Orthorhombic Au2AgPd3In2 from first principles

Au2AgPd3In2 was built from AuAg2In (I-4m2) by replacing 75% of the Ag by Ni in an ordered pattern, then replacing Ni by Pd.

How was it computed?
PBEsol: plane-wave DFT (our DFT code), gave the structure
HSE06: hybrid DFT (our DFT code), relaxed for itself
SevenNet-l3i5: machine-learned potential, relaxed for itself

Computing times, on virtual CPUs of a shared AMD EPYC server
Method | k-points | One run
PBEsol (our DFT code) | 9×9×7 | 92 s on 1 CPU
r2SCAN (our DFT code) | 9×9×7 | 87 s on 1 CPU
HSE06 (our DFT code) | 7×7×6 | 65 s on 8 CPUs
SevenNet-l3i5 | n/a | under 1 s on 1 CPU
One run is the wall time to compute the 8-atom cell from scratch, at fixed geometry with those k-points, plus any analysis of its bands, orbitals and charges, which differs between methods.

HSE06 tends to make a metal's bands too wide and its moments too large, so a GGA is often nearer to measurement. The density of states is a broadened average over interpolated bands, and can be 20% or more from the value at the Fermi level itself.

Where are the atoms?
data_Au2AgPd3In2
_symmetry_space_group_name_H-M 'C222'
_symmetry_Int_Tables_number 21
_cell_length_a 5.654
_cell_length_b 8.325
_cell_length_c 5.653
_cell_angle_alpha 90
_cell_angle_beta 90
_cell_angle_gamma 90
loop_
_atom_site_label
_atom_site_fract_x
_atom_site_fract_y
_atom_site_fract_z
Pd1 0 0 0
Ag1 0 0.5 0.5
Pd2 0.25 0.25 0.7319
In1 0.25 0.25 0.2306
Au1 0 0.5 0
Au2 0 0 0.5

What does the calculation predict?
Property | Method and value
Formation energy (eV/atom) | PBEsol gives −0.329, HSE06 gives −0.438, SevenNet-l3i5 gives −0.347
Volume per atom (Å³) | PBEsol gives 16.63, HSE06 gives 17.15, SevenNet-l3i5 gives 17.71
Bulk modulus (GPa) | PBEsol gives 151, SevenNet-l3i5 gives 121
Density of states at E_F (states/eV per atom) | PBEsol gives 0.35, HSE06 gives 0.28
Shear modulus (GPa) | PBEsol gives 33, SevenNet-l3i5 gives 20
Debye temperature from elasticity (K) | PBEsol gives 208, SevenNet-l3i5 gives 167

It has no band gap in PBEsol. It has none in HSE06 either. VdW-DF2 in the program VASP disagrees on the volume per atom, giving 19.79 Å³.

What is known of its stability?
At 0 K, PBEsol finds no imaginary vibration at the zone centre.